Crystal record: Ca2Mg2PAsI2 (P2/m)

Ca2Mg2PAsI2 was built from Ca4PAsI2 (P2/m) by replacing 50% of the Ca by Mg in an ordered pattern.

PBEsol: plane-wave DFT (our DFT code), gave the structure
HSE06: hybrid DFT (VASP), relaxed for itself
HISS+SOC: hybrid DFT (our DFT code), relaxed for itself

Computing times, on virtual CPUs of a shared Intel Xeon server
Method | k-points | One run
PBEsol (our DFT code) | 4×6×4 | 64 s on 1 CPU
r2SCAN (our DFT code) | 4×6×4 | 58 s on 1 CPU
HSE06 (VASP) | 3×4×3 | not given
HISS+SOC (our DFT code) | 3×4×3 | 2.5 min on 8 CPUs
HSE06 (our DFT code) | 3×4×3 | 96 s on 1 CPU
One run is the wall time to compute the 8-atom cell from scratch, at fixed geometry with those k-points, plus any analysis of its bands, orbitals and charges, which differs between methods. Semilocal runs correct the energies, forces and stresses of HSE06 (VASP), HISS+SOC (our DFT code) and HSE06 (our DFT code) for a coarse k-mesh, and a single run's time leaves them out.

A machine-learned potential finds that this structure, once disturbed, distorts and gains at least 5 meV per atom. The formation energy's elemental references include the I2 molecule and orthorhombic P. HISS is a doubly range-separated hybrid on PBE, with exact exchange only at middle range. The HSE06 k-mesh is coarse, which can put its gap about 0.05 eV off.

data_Ca2Mg2PAsI2
_symmetry_space_group_name_H-M 'P2/m'
_symmetry_Int_Tables_number 10
_cell_length_a 7.215
_cell_length_b 4.163
_cell_length_c 7.649
_cell_angle_alpha 90
_cell_angle_beta 109.54
_cell_angle_gamma 90
loop_
_atom_site_label
_atom_site_fract_x
_atom_site_fract_y
_atom_site_fract_z
P1 0.5 0.5 0
Ca1 0.7298 0 0.2116
Mg1 0.2306 0.5 0.1457
As1 0 0 0
I1 0 0.5 0.5
I2 0.5 0 0.5

Property | PBEsol | HSE06 | HISS+SOC
Band gap (eV) | 0.79 | 1.63 | 1.89
Formation energy (eV/atom) | −1.166 | −1.225 | n/a
Volume per atom (Å³) | 27.07 | 28.16 | 28.09
Bulk modulus (GPa) | 37 | n/a | n/a
Harmonic-mean electron mass (m_e) | 0.279 | n/a | 0.303
Harmonic-mean hole mass (m_e) | 0.35 | n/a | 0.40

In PBEsol the gap is indirect; the valence edge is mainly P p and As p; the conduction edge is mainly Mg s.

At 0 K, PBEsol finds it unstable, with imaginary vibration at the zone centre (down to 30i cm⁻¹).